Relaxed structures: Cu2HgSiSe4

One point defect at a time was put into Cu2HgSiSe4: Si-on-Cu antisite; Hg vacancy; Hg interstitial. The perfect cell has 32 atoms. Its lattice was held, and the atoms relaxed.

A neutral Si-on-Cu antisite in Cu2HgSiSe4 (I-42m), 32-atom cell, relaxed in r2SCAN:
32
Lattice="5.7543 5.7543 0 -5.7543 5.7543 0 5.7543 0 10.8796" pbc="T T T"
Si -2.795 2.809 0.01
Hg -0.051 5.609 0.088
Se 1.445 1.465 1.082
Se 1.628 7.297 1.387
Se 4.109 4.029 1.503
Se -1.678 4.108 1.514
Cu 0.026 2.795 2.647
Cu 2.884 5.73 2.695
Cu 0.104 8.6 2.709
Si 1.837 1.322 3.455
Se 1.319 10.3 3.927
Se 1.296 4.469 3.987
Se -1.137 6.997 3.996
Se 4.468 6.992 3.985
Si 5.802 5.769 5.435
Hg 2.834 8.61 5.386
Hg 3.045 2.98 5.459
Si 0.055 5.722 5.457
Se 4.595 4.496 6.923
Se 1.332 6.967 6.914
Se 7.09 7.031 6.854
Se 4.512 10.19 6.852
Cu 8.679 5.74 8.104
Cu 5.81 8.619 8.128
Cu 5.857 2.852 8.171
Cu 2.972 5.761 8.184
Se 4.202 1.592 9.38
Se 1.747 4.069 9.375
Se 7.419 4.169 9.427
Se 4.246 7.347 9.445
Hg 5.505 11.095 10.534
Si 2.913 8.602 10.821

A neutral Si-on-Cu antisite in Cu2HgSiSe4 (I-42m), 32-atom cell, relaxed in PBEsol:
32
Lattice="5.7086 5.7086 0 -5.7086 5.7086 0 5.7086 0 10.8224" pbc="T T T"
Si 2.927 8.494 0.013
Hg -0.063 5.552 0.069
Se 1.443 1.467 1.138
Se 1.588 7.215 1.389
Se 4.106 4.021 1.495
Se -1.694 4.112 1.527
Cu 0.006 2.808 2.609
Cu 2.859 5.678 2.67
Cu 0.076 8.509 2.699
Si 1.796 1.345 3.556
Se 1.293 4.408 3.94
Se -1.182 6.903 3.926
Se 4.424 6.949 3.928
Se 1.344 10.149 3.879
Hg 3.073 2.987 5.437
Si 0.029 5.655 5.42
Si 5.812 5.735 5.359
Hg 2.812 8.506 5.366
Se 7.078 7 6.824
Se 4.452 10.073 6.834
Se 4.578 4.491 6.894
Se 1.307 6.914 6.881
Cu 5.796 2.837 8.117
Cu 2.935 5.709 8.127
Cu 8.616 5.693 8.069
Cu 5.768 8.532 8.087
Se 4.183 1.568 9.321
Se 1.713 4.043 9.306
Se 7.343 4.146 9.357
Se 4.211 7.271 9.372
Hg 5.523 11.067 10.544
Si 2.892 8.54 10.765

A neutral Hg vacancy in Cu2HgSiSe4 (I-42m), 32-atom cell, relaxed in r2SCAN:
{"group": "I-4m2", "cell": {"a": 8.138, "c": 21.759}, "sites": [["Cu", "16j", 0.2398, 0.2497, 0.1206], ["Hg", "2b", 0, 0, 0.5], ["Hg", "2c", 0, 0.5, 0.25], ["Hg", "2d", 0, 0.5, 0.75], ["Se", "8i", 0, 0.22, 0.8161], ["Se", "8i", 0, 0.2237, 0.3185], ["Se", "8i", 0, 0.2606, 0.0575], ["Se", "8i", 0, 0.28, 0.566], ["Si", "4e", 0, 0, 0.2515], ["Si", "4f", 0, 0.5, 0.0038]]}

A neutral Hg vacancy in Cu2HgSiSe4 (I-42m), 32-atom cell, relaxed in PBEsol:
{"group": "I-4m2", "cell": {"a": 8.073, "c": 21.645}, "sites": [["Cu", "16j", 0.2396, 0.2494, 0.1208], ["Hg", "2b", 0, 0, 0.5], ["Hg", "2c", 0, 0.5, 0.25], ["Hg", "2d", 0, 0.5, 0.75], ["Se", "8i", 0, 0.222, 0.8171], ["Se", "8i", 0, 0.2264, 0.3197], ["Se", "8i", 0, 0.2561, 0.0573], ["Se", "8i", 0, 0.2785, 0.5667], ["Si", "4e", 0, 0, 0.2518], ["Si", "4f", 0, 0.5, 0.0041]]}

A neutral Hg interstitial in Cu2HgSiSe4 (I-42m), 32-atom cell, relaxed in r2SCAN:
33
Lattice="5.7543 5.7543 0 -5.7543 5.7543 0 5.7543 0 10.8796" pbc="T T T"
Hg -0.02 5.765 0.036
Hg 0.632 10.87 1.116
Se 1.662 7.392 1.377
Se 1.582 1.767 1.487
Se -1.622 4.213 1.48
Se 3.892 3.958 1.754
Cu -2.897 5.838 2.741
Cu 2.868 5.869 2.744
Cu 0.169 8.723 2.709
Cu -0.012 3.016 2.762
Se 4.582 7.036 3.939
Se 1.3 4.559 4.023
Se -1.194 7.093 3.96
Se 1.403 10.252 4.146
Hg 2.902 2.868 5.391
Si -0.018 5.781 5.416
Hg 2.912 8.41 5.447
Si 5.8 5.798 5.456
Se 4.401 10.25 6.747
Se 4.475 4.548 6.826
Se 1.22 7.02 6.915
Se 6.995 7.14 6.895
Cu 5.807 3.013 8.053
Cu 2.912 5.817 8.112
Cu 8.616 5.863 8.106
Cu 5.702 8.746 8.202
Se 4.259 1.784 9.382
Se 1.757 4.173 9.379
Se 7.326 4.222 9.415
Se 4.139 7.355 9.447
Hg 4.697 10.676 9.81
Si 2.967 2.917 10.825
Si 8.613 2.917 10.858

A neutral Hg interstitial in Cu2HgSiSe4 (I-42m), 32-atom cell, relaxed in PBEsol:
33
Lattice="5.7086 5.7086 0 -5.7086 5.7086 0 5.7086 0 10.8224" pbc="T T T"
Hg -0.011 5.713 0.022
Hg 0.802 10.711 1.052
Se 1.622 7.313 1.408
Se 1.544 1.759 1.503
Se -1.601 4.194 1.489
Se 3.918 3.996 1.682
Cu -2.872 5.808 2.733
Cu 2.843 5.808 2.744
Cu 0.155 8.675 2.702
Cu -0.033 2.993 2.765
Se 4.526 6.984 3.912
Se -1.197 7.063 3.91
Se 1.301 4.501 3.986
Se 1.397 10.171 4.115
Hg 2.868 2.832 5.382
Si -0.021 5.742 5.375
Si 5.744 5.752 5.44
Hg 2.883 8.355 5.422
Se 4.343 10.176 6.727
Se 4.417 4.494 6.814
Se 1.213 6.972 6.892
Se 6.928 7.095 6.891
Cu 5.76 2.984 8.014
Cu 2.879 5.773 8.071
Cu 8.549 5.821 8.069
Cu 5.617 8.688 8.146
Se 4.213 1.755 9.311
Se 1.735 4.108 9.287
Se 7.273 4.199 9.338
Se 4.112 7.291 9.383
Hg 4.68 10.609 9.793
Si 2.932 2.875 10.799
Si 8.529 2.883 10.801
